TiMoN2O2 (C2/m)

The starting structure is that of TaNO (C2/m), with Ta replaced by equal parts of Ti and Mo in one ordered arrangement.

Structure relaxed by PBEsol in the program VASP. Also run on that structure: r2SCAN (VASP). Relaxed separately: the machine-learned potential MACE-MPA-0.

Computing times, on virtual CPUs of a shared server
Method | k-points | One run
PBEsol (VASP) | 8×8×4 | 5.4 min on 2 CPUs
r2SCAN (VASP) | 8×8×4 | 4.8 min on 8 CPUs
MACE-MPA-0 | n/a | under 1 s on 1 CPU
One run is the wall time to compute the 12-atom cell from scratch, at fixed geometry with those k-points, plus any analysis of its bands, orbitals and charges, which differs between methods.

A static permittivity above about 25 can be sensitive to the pseudopotential for Ti. Programs then differ by 10 to 40%, and two that agree can share an error. In PBEsol, the conduction edge lies off the points of symmetry and was only roughly located, which at times puts the electron mass 10% or more off.

Property | Method and value
Band gap (eV) | PBEsol gives 1.53, r2SCAN gives 1.86
Formation energy (eV/atom) | PBEsol gives −1.625
Volume per atom (Å³) | PBEsol gives 12.40, MACE-MPA-0 gives 13.33
Mean static permittivity | PBEsol gives 65.5
Bulk modulus (GPa) | PBEsol gives 185, MACE-MPA-0 gives 118
Harmonic-mean electron mass (m_e) | PBEsol gives 0.877

In PBEsol the gap is indirect; the valence edge is mainly N p and O p; the conduction edge is mainly Mo d and Ti d.

At 0 K, PBEsol finds no imaginary vibration at the zone centre.

The crystal is monoclinic (C2/m). Its primitive cell in fractional coordinates:
a, b, c = 6.612, 6.612, 6.592 Å; α, β, γ = 106.38°, 106.38°, 32.69°
N 0.7614 0.7614 0.1418
N 0.2386 0.2386 0.8582
N 0.4446 0.4446 0.1424
N 0.5554 0.5554 0.8576
O 0.6419 0.6419 0.5114
O 0.3581 0.3581 0.4886
O 0.8665 0.8665 0.7885
O 0.1335 0.1335 0.2115
Ti 0.6106 0.6106 0.2076
Ti 0.3894 0.3894 0.7924
Mo 0.3185 0.3185 0.2023
Mo 0.6815 0.6815 0.7977